Relaxed structures: Hf2MnCo3

In Hf2MnCo3, a fraction x of the Co atoms was replaced by Fe. Every composition used one cell of 12 atoms with 6 of these sites, and the atoms and the lattice relaxed.

Hf4Mn2FeCo5 (C2/m), spin-polarized, relaxed in r2SCAN (doubtful):
{"group": "C2/m", "cell": {"a": 8.512, "b": 4.958, "c": 8.529, "beta": 108.39}, "sites": [["Co", "2a", 0, 0, 0], ["Co", "4e", 0.25, 0.25, 0], ["Co", "4f", 0.25, 0.25, 0.5], ["Fe", "2d", 0, 0.5, 0.5], ["Hf", "4i", 0.0574, 0.5, 0.1838], ["Hf", "4i", 0.0689, 0, 0.6879], ["Mn", "4i", 0.2441, 0, 0.2456]]}

Hf4Mn2Fe3Co3 (P-1), spin-polarized, relaxed in r2SCAN (doubtful):
{"group": "P-1", "cell": {"a": 4.922, "b": 4.937, "c": 8.666, "alpha": 74.48, "beta": 74.86, "gamma": 60.37}, "sites": [["Co", "1c", 0, 0.5, 0], ["Co", "1f", 0.5, 0, 0.5], ["Co", "1g", 0, 0.5, 0.5], ["Fe", "1b", 0, 0, 0.5], ["Fe", "1d", 0.5, 0, 0], ["Fe", "1e", 0.5, 0.5, 0], ["Hf", "2i", 0.0611, 0.0564, 0.8148], ["Hf", "2i", 0.4338, 0.4301, 0.6848], ["Mn", "2i", 0.2498, 0.2556, 0.2523]]}

Hf4Mn2Fe5Co (C2/m), spin-polarized, relaxed in r2SCAN (doubtful):
{"group": "C2/m", "cell": {"a": 8.551, "b": 4.964, "c": 8.777, "beta": 109.36}, "sites": [["Co", "2d", 0, 0.5, 0.5], ["Fe", "2a", 0, 0, 0], ["Fe", "4e", 0.25, 0.25, 0], ["Fe", "4f", 0.25, 0.25, 0.5], ["Hf", "4i", 0.061, 0, 0.6872], ["Hf", "4i", 0.063, 0.5, 0.1857], ["Mn", "4i", 0.2479, 0.5, 0.7498]]}

Hf2MnFe3 (R-3m), spin-polarized, relaxed in PBEsol:
{"group": "R-3m", "cell": {"a": 4.854, "c": 11.974}, "sites": [["Fe", "9d", 0, 0.5, 0.5], ["Hf", "6c", 0, 0, 0.3753], ["Mn", "3a", 0, 0, 0]]}
